Computed properties of Pb2GeSe4 (P21/m)

This crystal was modelled from Ba2GeSe4 (P21/m) by replacing Ba by Pb.

HSE06: hybrid DFT (VASP), gave the structure
r2SCAN: meta-GGA DFT (VASP), relaxed for itself
PET-OMAD-S: machine-learned potential, relaxed for itself

Computing times, on virtual CPUs of a shared AMD EPYC server
Method | k-points | One run
HSE06 (VASP) | 2×2×2 | not given
r2SCAN (VASP) | 4×3×3 | not given
TASK (GPAW) | 4×3×3 | 5.1 min on 6 CPUs
MS1 (VASP) | 4×3×3 | not given
LC-ωPBE (VASP) | 2×2×2 | not given
PET-OMAD-S | n/a | under 1 s on 1 CPU
One run is the wall time to compute the 14-atom cell from scratch, at fixed geometry with those k-points, plus any analysis of its bands, orbitals and charges, which differs between methods. Semilocal runs correct the energies, forces and stresses of HSE06 (VASP) for a coarse k-mesh, and a single run's time leaves them out.

A machine-learned potential finds that this structure, once disturbed, distorts and gains at least 24 meV per atom. Spin-orbit coupling is left out of the properties listed below, though the crystal holds Pb. The HSE06 k-mesh is coarse, which can put its gap about 0.1 eV off.

The crystal is monoclinic (P21/m). Its primitive cell in extended XYZ format, in Å:
14
Lattice="7.1215 0 0.2038 0 6.9328 0 -2.8072 0 8.0718" pbc="T T T"
Ge 4.988 1.733 1.809
Ge -0.673 5.2 6.467
Se 3.063 1.733 3.137
Se 1.251 5.2 5.138
Se 1.68 1.733 7.59
Se 2.634 5.2 0.685
Se -0.721 3.521 2.17
Se 5.035 3.411 6.106
Se 5.035 0.055 6.106
Se -0.721 6.878 2.17
Pb 1.726 1.733 0.579
Pb 2.589 5.2 7.697
Pb 0.015 1.733 4.547
Pb 4.299 5.2 3.728

Method | Band gap (eV) | Formation energy (eV/atom) | Volume per atom (Å³) | Harmonic-mean electron mass (m_e)
HSE06 | 1.45 | −0.456 | 28.75 | n/a
r2SCAN | 1.09 | −0.493 | 28.62 | 0.283
PET-OMAD-S | n/a | −0.374 | 26.77 | n/a

In HSE06 the gap is nearly direct; the valence edge is mainly Se p. LC-ωPBE typically makes a semiconductor's gap 4.5 eV too wide. The hybrid LC-ωPBE in the program VASP disagrees on the band gap, giving 5.63 eV. PBEsol in the program VASP disagrees on the band gap, giving 0.56 eV.

At 0 K, PET-OMAD-S finds it unstable, with imaginary vibration at the zone centre (down to 53i cm⁻¹).